Tb2Ni3B6 (Cmmm)

The starting structure is Materials Project mp-1102097.

VASP relaxed the atoms and the lattice in PBE, with PBE PAW potentials (B, Ni_pv, Tb_3), a 520 eV cutoff, Gaussian smearing of 0.1 eV and 5×5×8 k-points along the computed cell's own vectors. The spins are collinear and spin–orbit coupling is left out, so no moment has an orbital part. An atom's moment is the part within a sphere round it, so the atoms' moments needn't add up to the cell's.

Computing times, on virtual CPUs of a shared server
Method | k-points | Work | Runs | Total CPU time
PBE (VASP) | 5×5×8 | 1 cell of 11 atoms, relaxed | 6 | 2.3 h
A total includes any relaxation, mostly from another method's geometry, and further runs for band edges, spin states, other properties or references, whose cells and meshes can differ.

The 4f electrons of Tb are frozen in the core, as in Tb³⁺, so no computed moment includes theirs. By Hund's rules the free ion has 9 μB, from spin and orbit together, and a crystal's field can lower that. The PBE formation energy is against the pure elements, each relaxed by the same method, and has no fitted corrections. In a test on known compounds, such values lay typically 0.05 eV per atom from measured enthalpies, and over 0.18 in one case of ten. It doesn't show whether the crystal is stable against other compounds.

The crystal is orthorhombic, Cmmm (No. 65), with a = 7.734 Å, b = 8.667 Å, c = 3.484 Å. These and the sites are of the conventional cell, and the computed one has 11 atoms.

Element | Site | Position | Spin moment in PBE, without the 4f electrons of Tb (μB)
B | 8q | 0.2354, 0.1497, 1/2 | 0.00
B | 4h | 0.3867, 0, 1/2 | 0.00
Ni | 2d | 0, 0, 1/2 | 0.00
Ni | 4g | 0.2274, 0, 0 | 0.00
Tb | 4i | 0, 0.2753, 0 | 0.00

Net spin moment of the 11-atom cell, without the 4f electrons of Tb: PBE gives 0.00 μB
Formation energy: PBE gives −0.560 eV/atom
Volume: PBE gives 10.62 Å³ per atom

In PBE the state given has no atom with a moment of 0.1 μB or more, and no gap or one of under 0.1 eV. Its spins started with sizes of 1.5 μB on Ni. The crystal was first relaxed from a start with parallel spins, and two other patterns of signs were then tried at that geometry. Both ended with much the same moments as the first. An order that wasn't tried may lie lower. The relaxation kept the symmetry of the atoms and their starting spins. Any distortions of under 0.02 Å were then averaged out.